Relaxed structures: LaOs4As12

In LaOs4As12, every As atom was replaced by P, Sb or Bi. Each began in the structure of LaOs4As12, and the atoms and the lattice relaxed within its symmetry.

LaOs4As12 (Im-3), relaxed in PBE:
{"group": "Im-3", "cell": {"a": 8.635}, "sites": [["As", "24g", 0, 0.3482, 0.1498], ["La", "2a", 0, 0, 0], ["Os", "8c", 0.25, 0.25, 0.25]]}

LaOs4P12 (Im-3), relaxed in PBE:
{"group": "Im-3", "cell": {"a": 8.139}, "sites": [["La", "2a", 0, 0, 0], ["Os", "8c", 0.25, 0.25, 0.25], ["P", "24g", 0, 0.3572, 0.144]]}

LaOs4Sb12 (Im-3), relaxed in PBE:
{"group": "Im-3", "cell": {"a": 9.427}, "sites": [["La", "2a", 0, 0, 0], ["Os", "8c", 0.25, 0.25, 0.25], ["Sb", "24g", 0, 0.3396, 0.1572]]}

LaOs4P12 (Im-3), held on the lattice of LaOs4As12, relaxed in PBE:
{"group": "Im-3", "cell": {"a": 8.635}, "sites": [["La", "2a", 0, 0, 0], ["Os", "8c", 0.25, 0.25, 0.25], ["P", "24g", 0, 0.3498, 0.1454]]}
